Relaxed structures: Ag6ZnGa5

Films of Ag6ZnGa5 with (010) faces were cut to different thicknesses. Each has the bulk's composition, and bare surfaces. Indices refer to the conventional cell of the ordered crystal (C2/m). On the hexagonal axes of the simpler crystal in which Zn and Ga aren't told apart, (010) is of the type {11-20}. The in-plane lattice was held at the bulk's, and all atoms relaxed.

The (010) surface of Ag6ZnGa5 (C2/m), 4.4 Å film, relaxed in r2SCAN:
12
Lattice="5.0317 -0.0046 0 -1.7358 8.9585 0 0 0 15.9543" pbc="T T F"
Ga 0 0 6.404
Ag 3.403 2.258 6.535
Ga 1.648 4.477 6.541
Ag -0.107 6.696 6.535
Ga 2.516 -0.002 7.977
Ag 0.866 2.216 7.977
Zn -0.868 4.479 7.977
Ag 2.43 6.738 7.977
Ag 3.403 2.258 9.42
Ga 1.648 4.477 9.414
Ag -0.107 6.696 9.42
Ga 0 0 9.55

The (010) surface of Ag6ZnGa5 (C2/m), 4.4 Å film, relaxed in PBEsol:
12
Lattice="5.0127 -0.0022 0 -1.7251 8.8526 0 0 0 15.9543" pbc="T T F"
Ga 0 0 6.413
Ga 1.644 4.425 6.535
Ag 3.383 2.231 6.559
Ag -0.095 6.619 6.559
Ga 2.506 -0.001 7.977
Ag 0.857 2.193 7.977
Zn -0.863 4.426 7.977
Ag 2.431 6.658 7.977
Ag 3.383 2.231 9.395
Ga 1.644 4.425 9.42
Ag -0.095 6.619 9.395
Ga 0 0 9.541

The (010) surface of Ag6ZnGa5 (C2/m), 8.7 Å film, relaxed in r2SCAN:
24
Lattice="5.0317 -0.0046 0 -1.7358 8.9585 0 0 0 20.3142" pbc="T T F"
Ga 0 0 6.507
Ag 3.352 2.282 6.55
Ag -0.056 6.671 6.55
Ga 1.648 4.477 6.654
Ga 2.516 -0.002 7.814
Ag 0.817 2.234 7.883
Zn -0.868 4.479 7.902
Ag 2.479 6.72 7.883
Ga 0 0 9.449
Ag 3.342 2.252 9.419
Ag -0.046 6.702 9.419
Ga 1.648 4.477 9.498
Ga 2.516 -0.002 10.816
Ag 0.822 2.223 10.895
Ga -0.868 4.479 10.865
Ag 2.474 6.731 10.895
Zn 0 0 12.412
Ag 3.347 2.241 12.431
Ag -0.051 6.713 12.431
Ga 1.648 4.477 12.5
Ga 2.516 -0.002 13.66
Ag 0.812 2.192 13.765
Ga -0.868 4.479 13.807
Ag 2.484 6.762 13.765

The (010) surface of Ag6ZnGa5 (C2/m), 8.7 Å film, relaxed in PBEsol:
24
Lattice="5.0127 -0.0022 0 -1.7251 8.8526 0 0 0 20.3142" pbc="T T F"
Ga 0 0 6.497
Ag 3.344 2.256 6.592
Ga 1.644 4.425 6.641
Ag -0.056 6.595 6.592
Ga 2.506 -0.001 7.806
Ag 0.817 2.207 7.915
Zn -0.863 4.426 7.922
Ag 2.471 6.643 7.915
Ag 3.329 2.221 9.43
Ag -0.042 6.63 9.43
Ga 0 0 9.455
Ga 1.644 4.425 9.497
Ga 2.506 -0.001 10.818
Ag 0.821 2.203 10.884
Ga -0.863 4.426 10.859
Ag 2.467 6.647 10.884
Zn 0 0 12.392
Ag 3.333 2.217 12.399
Ag -0.046 6.634 12.399
Ga 1.644 4.425 12.508
Ga 2.506 -0.001 13.673
Ag 0.806 2.168 13.722
Ag 2.481 6.682 13.722
Ga -0.863 4.426 13.817

The (010) surface of Ag6ZnGa5 (C2/m), 13.1 Å film, relaxed in r2SCAN:
36
Lattice="5.0317 -0.0046 0 -1.7358 8.9585 0 0 0 24.6741" pbc="T T F"
Ga 0 0 6.492
Ag 3.332 2.236 6.501
Ga 1.648 4.477 6.517
Ag -0.036 6.718 6.501
Ga 2.516 -0.002 7.74
Zn -0.868 4.479 7.657
Ag 0.817 2.257 7.876
Ag 2.479 6.697 7.876
Ga 0 0 9.397
Ag 3.365 2.293 9.404
Ga 1.648 4.477 9.387
Ag -0.069 6.661 9.404
Ga 2.516 -0.002 10.768
Ag 0.83 2.215 10.884
Ga -0.868 4.479 10.91
Ag 2.466 6.739 10.884
Zn 0 0 12.337
Ag 3.335 2.167 12.337
Ga 1.648 4.477 12.337
Ag -0.039 6.787 12.337
Ag 0.83 2.215 13.79
Ga -0.868 4.479 13.764
Ag 2.466 6.739 13.79
Ga 2.516 -0.002 13.906
Ga 0 0 15.277
Ag 3.365 2.293 15.27
Ga 1.648 4.477 15.287
Ag -0.069 6.661 15.27
Ag 0.817 2.257 16.798
Ag 2.479 6.697 16.798
Ga 2.516 -0.002 16.934
Zn -0.868 4.479 17.017
Ga 0 0 18.183
Ag 3.332 2.236 18.173
Ga 1.648 4.477 18.157
Ag -0.036 6.718 18.173

The (010) surface of Ag6ZnGa5 (C2/m), 13.1 Å film, relaxed in PBEsol:
36
Lattice="5.0127 -0.0022 0 -1.7251 8.8526 0 0 0 24.6741" pbc="T T F"
Ga 0 0 6.488
Ga 1.644 4.425 6.514
Ag 3.329 2.23 6.569
Ag -0.042 6.621 6.569
Ga 2.506 -0.001 7.773
Zn -0.863 4.426 7.786
Ag 0.818 2.224 7.922
Ag 2.469 6.626 7.922
Ga 0 0 9.41
Ag 3.347 2.244 9.435
Ga 1.644 4.425 9.393
Ag -0.059 6.607 9.435
Ga 2.506 -0.001 10.816
Ag 0.829 2.194 10.898
Ga -0.863 4.426 10.894
Ag 2.458 6.657 10.898
Zn 0 0 12.337
Ag 3.332 2.17 12.337
Ga 1.644 4.425 12.337
Ag -0.044 6.68 12.337
Ag 0.829 2.194 13.776
Ga -0.863 4.426 13.78
Ag 2.458 6.657 13.776
Ga 2.506 -0.001 13.859
Ag 3.347 2.244 15.239
Ag -0.059 6.607 15.239
Ga 0 0 15.264
Ga 1.644 4.425 15.281
Ag 0.818 2.224 16.752
Ag 2.469 6.626 16.752
Ga 2.506 -0.001 16.901
Zn -0.863 4.426 16.889
Ag 3.329 2.23 18.105
Ag -0.042 6.621 18.105
Ga 0 0 18.186
Ga 1.644 4.425 18.16
